Crystal record: AgAuCu12Ga2 (Imm2)

This crystal was derived from AuCu6Ga (P-6m2) by replacing 50% of the Au by Ag in an ordered pattern.

PBEsol: plane-wave DFT (VASP), gave the structure
PET-MAD-S 1.6: machine-learned potential, relaxed for itself

Computing times, on virtual CPUs of a shared AMD EPYC server
Method | k-points | One run
PBEsol (VASP) | 10×10×10 | 7.9 min on 16 CPUs
r2SCAN (VASP) | 10×10×10 | 27 min on 16 CPUs
PET-MAD-S 1.6 | n/a | under 1 s on 1 CPU
One run is the wall time to compute the 16-atom cell from scratch, at fixed geometry with those k-points, plus any analysis of its bands, orbitals and charges, which differs between methods.

The density of states is a broadened average over interpolated bands, and can be 20% or more from the value at the Fermi level itself. The k-mesh alone can make changes of about 3% in the density of states, so its trend here is hardly resolved.

The crystal is orthorhombic (Imm2). Its primitive cell in POSCAR format:
AgAuCu12Ga2
1.0
5.213 0 0
-2.6065 4.5086 4.237
-2.6065 -4.5086 4.237
Cu Ga Ag Au
12 2 1 1
Direct
0.2516 0.2491 0.7509
0.7532 0.7495 0.2505
0.7484 0.2491 0.7509
0.2468 0.7495 0.2505
0.5 0.0019 0.9981
0 0.5011 0.4989
0.991 0.3359 0.1635
0.4916 0.8365 0.6641
0.5084 0.3359 0.1635
0.009 0.8365 0.6641
0.75 0.5776 0.9224
0.25 0.0776 0.4224
0.2512 0.5844 0.9179
0.7488 0.0821 0.4156
0 0 0
0.5 0.5001 0.4999

Property | PBEsol | PET-MAD-S 1.6
Formation energy (eV/atom) | −0.054 | −0.021
Volume per atom (Å³) | 12.45 | 12.64
Bulk modulus (GPa) | n/a | 129
Density of states within 0.4 eV of E_F (states/eV per atom) | 0.28 | n/a

It has no band gap in PBEsol.

At 0 K, PET-MAD-S 1.6 finds no imaginary vibration in a supercell of 32 atoms.